Relaxed structures: AgBGeO4

In AgBGeO4, every Ge atom was replaced by Si, Sn or Pb. Each began in the structure of AgBGeO4, and the atoms and the lattice relaxed within its symmetry.

AgBGeO4 (I-4), relaxed in MS-PBEl (VASP):
{"group": "I-4", "cell": {"a": 4.91, "c": 7.096}, "sites": [["Ag", "2a", 0, 0, 0], ["B", "2d", 0, 0.5, 0.75], ["Ge", "2b", 0, 0, 0.5], ["O", "8g", 0.1198, 0.2763, 0.635]]}

AgBSiO4 (I-4), relaxed in PBEsol (VASP):
{"group": "I-4", "cell": {"a": 4.738, "c": 6.951}, "sites": [["Ag", "2a", 0, 0, 0], ["B", "2d", 0, 0.5, 0.75], ["O", "8g", 0.1089, 0.2661, 0.6308], ["Si", "2b", 0, 0, 0.5]]}

AgBSiO4 (I-4), relaxed in MS-PBEl (VASP):
{"group": "I-4", "cell": {"a": 4.797, "c": 7.003}, "sites": [["Ag", "2a", 0, 0, 0], ["B", "2d", 0, 0.5, 0.75], ["O", "8g", 0.1002, 0.265, 0.6305], ["Si", "2b", 0, 0, 0.5]]}

AgBSnO4 (I-4), relaxed in PBEsol (VASP):
{"group": "I-4", "cell": {"a": 5.106, "c": 7.085}, "sites": [["Ag", "2a", 0, 0, 0], ["B", "2d", 0, 0.5, 0.75], ["O", "8g", 0.1449, 0.3025, 0.6379], ["Sn", "2b", 0, 0, 0.5]]}

AgBSnO4 (I-4), relaxed in MS-PBEl (VASP):
{"group": "I-4", "cell": {"a": 5.154, "c": 7.258}, "sites": [["Ag", "2a", 0, 0, 0], ["B", "2d", 0, 0.5, 0.75], ["O", "8g", 0.1389, 0.3006, 0.639], ["Sn", "2b", 0, 0, 0.5]]}

AgBPbO4 (I-4), relaxed in PBEsol (VASP):
{"group": "I-4", "cell": {"a": 5.293, "c": 6.869}, "sites": [["Ag", "2a", 0, 0, 0], ["B", "2d", 0, 0.5, 0.75], ["O", "8g", 0.1606, 0.3235, 0.6373], ["Pb", "2b", 0, 0, 0.5]]}

AgBPbO4 (I-4), relaxed in MS-PBEl (VASP):
{"group": "I-4", "cell": {"a": 5.301, "c": 7.2}, "sites": [["Ag", "2a", 0, 0, 0], ["B", "2d", 0, 0.5, 0.75], ["O", "8g", 0.1562, 0.3196, 0.6409], ["Pb", "2b", 0, 0, 0.5]]}

AgBPbO4 (I-4), held on the lattice of AgBGeO4, relaxed in r2SCAN (our DFT code):
{"group": "I-4", "cell": {"a": 4.872, "c": 7.034}, "sites": [["Ag", "2a", 0, 0, 0], ["B", "2d", 0, 0.5, 0.75], ["O", "8g", 0.1747, 0.3049, 0.6532], ["Pb", "2b", 0, 0, 0.5]]}

AgBPbO4 (I-4), held on the lattice of AgBGeO4, relaxed in PBEsol (VASP):
{"group": "I-4", "cell": {"a": 4.856, "c": 7.027}, "sites": [["Ag", "2a", 0, 0, 0], ["B", "2d", 0, 0.5, 0.75], ["O", "8g", 0.1805, 0.3061, 0.6544], ["Pb", "2b", 0, 0, 0.5]]}

AgBPbO4 (I-4), held on the lattice of AgBGeO4, relaxed in MS-PBEl (VASP):
{"group": "I-4", "cell": {"a": 4.91, "c": 7.097}, "sites": [["Ag", "2a", 0, 0, 0], ["B", "2d", 0, 0.5, 0.75], ["O", "8g", 0.1759, 0.3074, 0.6526], ["Pb", "2b", 0, 0, 0.5]]}
